Relaxed structures: VSnS4

Films of VSnS4 with (001) faces were cut to different thicknesses. Each has the bulk's composition, and bare surfaces. Indices refer to the conventional cell of the ordered crystal (P21/c). The in-plane lattice was held at the bulk's, and all atoms relaxed.

VSnS4 (P21/c), spin-polarized, relaxed in r2SCAN (doubtful):
{"group": "P2_1/c", "cell": {"a": 5.93, "b": 6.296, "c": 6.338, "beta": 94.27}, "sites": [["S", "4e", 0.1212, 0.5883, 0.0904], ["S", "4e", 0.4064, 0.1551, 0.1661], ["Sn", "2a", 0, 0, 0], ["V", "2d", 0.5, 0, 0.5]]}

The (001) surface of VSnS4 (P21/c), 6.2 Å film, spin-polarized, relaxed in PBEsol:
12
Lattice="5.8564 0 0 0 6.1829 0 0 0 18.1659" pbc="T T F"
S 2.164 5.352 5.991
S 4.933 0.11 7.213
Sn 5.743 2.778 7.213
V 2.641 5.984 7.885
S 2.239 2.051 8.095
S 0.413 5.366 8.525
S 4.97 2.274 9.641
S 3.145 5.142 10.071
V 2.743 2.892 10.281
S 0.451 3.202 10.953
Sn 5.497 5.869 10.953
S 3.22 2.26 12.175

The (001) surface of VSnS4 (P21/c), 6.2 Å film, spin-polarized, relaxed in r2SCAN:
12
Lattice="5.9296 0 0 0 6.2958 0 0 0 18.1659" pbc="T T F"
S 2.282 5.483 5.934
S 5.047 0.127 7.187
Sn 5.819 2.761 7.221
V 2.682 6.101 7.848
S 2.248 2.086 8.108
S 0.415 5.477 8.497
S 5.036 2.329 9.669
S 3.203 5.234 10.058
V 2.769 2.953 10.318
Sn 5.561 5.909 10.945
S 0.404 3.275 10.979
S 3.169 2.336 12.232

The (001) surface of VSnS4 (P21/c), 9.3 Å film, spin-polarized, relaxed in PBEsol:
18
Lattice="5.8564 0 0 0 6.1829 0 0 0 21.2689" pbc="T T F"
S 2.715 4.894 6.068
Sn 0.66 3.449 6.725
S 4.818 0.808 7.406
V 2.746 0.032 7.796
S 0.455 5.655 8.154
S 2.128 2.22 8.467
S 3.21 5.167 9.643
S 4.9 2.578 10
Sn 5.541 0 10.634
V 2.613 3.091 10.634
S 0.327 3.605 11.269
S 2.016 1.016 11.626
S 3.098 3.963 12.802
S 4.771 0.528 13.115
V 2.481 6.15 13.473
S 0.409 5.375 13.863
Sn 4.566 2.733 14.543
S 2.511 1.289 15.201

The (001) surface of VSnS4 (P21/c), 9.3 Å film, spin-polarized, relaxed in r2SCAN (doubtful):
18
Lattice="5.9296 0 0 0 6.2958 0 0 0 21.2689" pbc="T T F"
S 2.55 5.209 5.924
Sn 0.641 3.526 6.826
S 5.156 0.646 7.148
V 2.891 0.085 7.702
S 2.362 2.325 8.239
S 0.552 5.836 8.263
S 3.393 5.316 9.617
S 5.001 2.579 10.002
Sn 5.611 0 10.634
V 2.646 3.148 10.634
S 0.291 3.717 11.266
S 1.898 0.979 11.652
S 4.74 0.46 13.006
S 2.929 3.971 13.03
V 2.401 6.211 13.567
S 0.135 5.649 14.121
Sn 4.65 2.769 14.443
S 2.741 1.087 15.344

The (001) surface of VSnS4 (P21/c), 12.4 Å film, spin-polarized, relaxed in PBEsol:
24
Lattice="5.8564 0 0 0 6.1829 0 0 0 24.3718" pbc="T T F"
S 2.774 4.707 6.045
Sn 0.709 3.315 6.734
S 4.777 0.695 7.439
V 2.669 6.007 7.772
S 0.384 5.521 8.153
S 2.159 2.044 8.451
S 3.074 4.976 9.59
S 4.903 2.519 9.978
V 2.657 2.904 10.659
Sn 5.429 6.162 10.7
S 0.418 3.589 11.141
S 1.953 0.843 11.678
S 3.115 3.934 12.694
S 4.651 0.497 13.231
Sn 5.496 3.071 13.672
V 2.412 5.996 13.712
S 0.166 5.61 14.394
S 1.995 1.885 14.781
S 2.909 5.135 15.921
S 4.685 2.43 16.219
V 2.399 2.916 16.6
S 0.292 3.786 16.933
Sn 4.36 0.223 17.638
S 2.295 1.615 18.327

The (001) surface of VSnS4 (P21/c), 12.4 Å film, spin-polarized, relaxed in r2SCAN (doubtful):
24
Lattice="5.9296 0 0 0 6.2958 0 0 0 24.3718" pbc="T T F"
S 2.714 4.994 5.88
Sn 0.797 3.425 6.683
S 5.146 0.547 7.226
V 2.917 6.192 7.684
S 0.556 5.624 8.217
S 2.322 2.123 8.287
S 3.357 5.122 9.57
S 5.029 2.45 9.994
V 2.694 2.949 10.623
Sn 5.632 6.229 10.679
S 0.379 3.579 11.161
S 1.991 0.838 11.648
S 3.141 3.986 12.724
S 4.753 0.431 13.211
Sn 5.43 3.081 13.693
V 2.438 6.097 13.749
S 0.103 5.598 14.378
S 1.775 1.974 14.802
S 2.809 5.271 16.085
S 4.576 2.476 16.154
V 2.215 3.044 16.688
S 5.915 3.695 17.146
Sn 4.335 0.277 17.689
S 2.418 1.846 18.492
